Relaxed structures: VPd7

Biaxial strain was applied to VPd7 in the (110) plane. Positive strain is tensile. The atoms and the rest of the lattice relaxed, so that the only stress is the imposed one.

VPd7 (I4/mmm), relaxed in r2SCAN (VASP):
{"group": "I4/mmm", "cell": {"a": 3.91, "c": 15.348}, "sites": [["Pd", "2b", 0, 0, 0.5], ["Pd", "4e", 0, 0, 0.2506], ["Pd", "8g", 0, 0.5, 0.1188], ["V", "2a", 0, 0, 0]]}

VPd7 (I4/mmm), +1% biaxial strain in the (110) plane, relaxed in r2SCAN (VASP):
{"group": "Fmmm", "cell": {"a": 5.485, "b": 5.586, "c": 15.5}, "sites": [["Pd", "4b", 0, 0, 0.5], ["Pd", "8i", 0, 0, 0.2507], ["Pd", "16j", 0.25, 0.25, 0.1187], ["V", "4a", 0, 0, 0]]}

VPd7 (I4/mmm), +1% biaxial strain in the (110) plane, relaxed in PBEsol (VASP):
{"group": "Fmmm", "cell": {"a": 5.429, "b": 5.527, "c": 15.401}, "sites": [["Pd", "4b", 0, 0, 0.5], ["Pd", "8i", 0, 0, 0.2509], ["Pd", "16j", 0.25, 0.25, 0.1194], ["V", "4a", 0, 0, 0]]}

VPd7 (I4/mmm), +2% biaxial strain in the (110) plane, relaxed in r2SCAN (VASP):
{"group": "Fmmm", "cell": {"a": 5.446, "b": 5.641, "c": 15.654}, "sites": [["Pd", "4b", 0, 0, 0.5], ["Pd", "8i", 0, 0, 0.2509], ["Pd", "16j", 0.25, 0.25, 0.1184], ["V", "4a", 0, 0, 0]]}

VPd7 (I4/mmm), +2% biaxial strain in the (110) plane, relaxed in PBEsol (VASP):
{"group": "Fmmm", "cell": {"a": 5.391, "b": 5.582, "c": 15.554}, "sites": [["Pd", "4b", 0, 0, 0.5], ["Pd", "8i", 0, 0, 0.251], ["Pd", "16j", 0.25, 0.25, 0.1193], ["V", "4a", 0, 0, 0]]}

VPd7 (I4/mmm), +3% biaxial strain in the (110) plane, relaxed in r2SCAN (VASP):
{"group": "Fmmm", "cell": {"a": 5.41, "b": 5.696, "c": 15.807}, "sites": [["Pd", "4b", 0, 0, 0.5], ["Pd", "8i", 0, 0, 0.2511], ["Pd", "16j", 0.25, 0.25, 0.1182], ["V", "4a", 0, 0, 0]]}

VPd7 (I4/mmm), +3% biaxial strain in the (110) plane, relaxed in PBEsol (VASP):
{"group": "Fmmm", "cell": {"a": 5.357, "b": 5.636, "c": 15.706}, "sites": [["Pd", "4b", 0, 0, 0.5], ["Pd", "8i", 0, 0, 0.2513], ["Pd", "16j", 0.25, 0.25, 0.1191], ["V", "4a", 0, 0, 0]]}

VPd7 (I4/mmm), +3% biaxial strain in the (110) plane, other dimensions held, relaxed in r2SCAN (VASP):
{"group": "Fmmm", "cell": {"a": 5.53, "b": 5.696, "c": 15.807}, "sites": [["Pd", "4b", 0, 0, 0.5], ["Pd", "8i", 0, 0, 0.251], ["Pd", "16j", 0.25, 0.25, 0.1177], ["V", "4a", 0, 0, 0]]}

VPd7 (I4/mmm), +3% biaxial strain in the (110) plane, other dimensions held, relaxed in PBEsol (VASP):
{"group": "Fmmm", "cell": {"a": 5.472, "b": 5.636, "c": 15.706}, "sites": [["Pd", "4b", 0, 0, 0.5], ["Pd", "8i", 0, 0, 0.2511], ["Pd", "16j", 0.25, 0.25, 0.1187], ["V", "4a", 0, 0, 0]]}
